Relaxed structures: HfMoN2

In HfMoN2, every Mo atom was replaced by V, Cr or W. Each began in the structure of HfMoN2, and the atoms and the lattice relaxed within its symmetry.

HfVN2 (P-6), relaxed in PBEsol (VASP):
{"group": "P-6", "cell": {"a": 5.109, "c": 5.685}, "sites": [["Hf", "1a", 0, 0, 0], ["Hf", "2h", "1/3", "2/3", 0.2513], ["N", "3j", 0.4184, 0.0165, 0], ["N", "3k", 0.3808, 0.0187, 0.5], ["V", "1b", 0, 0, 0.5], ["V", "2i", "2/3", "1/3", 0.2536]]}

HfCrN2 (P-6), not the ground state, relaxed in r2SCAN (VASP) (doubtful):
{"group": "P-6", "cell": {"a": 5.097, "c": 5.656}, "sites": [["Cr", "1b", 0, 0, 0.5], ["Cr", "2i", "2/3", "1/3", 0.2561], ["Hf", "1a", 0, 0, 0], ["Hf", "2h", "1/3", "2/3", 0.2513], ["N", "3j", 0.4144, 0.017, 0], ["N", "3k", 0.3723, 0.0173, 0.5]]}

HfCrN2 (P-6), not the ground state, relaxed in PBEsol (VASP) (doubtful):
{"group": "P-6", "cell": {"a": 5.062, "c": 5.604}, "sites": [["Cr", "1b", 0, 0, 0.5], ["Cr", "2i", "2/3", "1/3", 0.2561], ["Hf", "1a", 0, 0, 0], ["Hf", "2h", "1/3", "2/3", 0.2519], ["N", "3j", 0.4194, 0.0211, 0], ["N", "3k", 0.3753, 0.0207, 0.5]]}

HfWN2 (P-6), relaxed in PBEsol (VASP):
{"group": "P-6", "cell": {"a": 5.204, "c": 5.8}, "sites": [["Hf", "1a", 0, 0, 0], ["Hf", "2h", "1/3", "2/3", 0.2504], ["N", "3j", 0.4092, 0.0124, 0], ["N", "3k", 0.39, 0.0104, 0.5], ["W", "1b", 0, 0, 0.5], ["W", "2i", "2/3", "1/3", 0.2515]]}

HfCrN2 (P-6), held on the lattice of HfMoN2, relaxed in r2SCAN (VASP):
{"group": "P-6", "cell": {"a": 5.233, "c": 5.82}, "sites": [["Cr", "1b", 0, 0, 0.5], ["Cr", "2i", "2/3", "1/3", 0.2552], ["Hf", "1a", 0, 0, 0], ["Hf", "2h", "1/3", "2/3", 0.2501], ["N", "3j", 0.407, 0.0127, 0], ["N", "3k", 0.366, 0.0138, 0.5]]}

HfCrN2 (P-6), held on the lattice of HfMoN2, relaxed in PBEsol (VASP):
{"group": "P-6", "cell": {"a": 5.204, "c": 5.781}, "sites": [["Cr", "1b", 0, 0, 0.5], ["Cr", "2i", "2/3", "1/3", 0.2543], ["Hf", "1a", 0, 0, 0], ["Hf", "2h", "1/3", "2/3", 0.2511], ["N", "3j", 0.4124, 0.0174, 0], ["N", "3k", 0.37, 0.0177, 0.5]]}
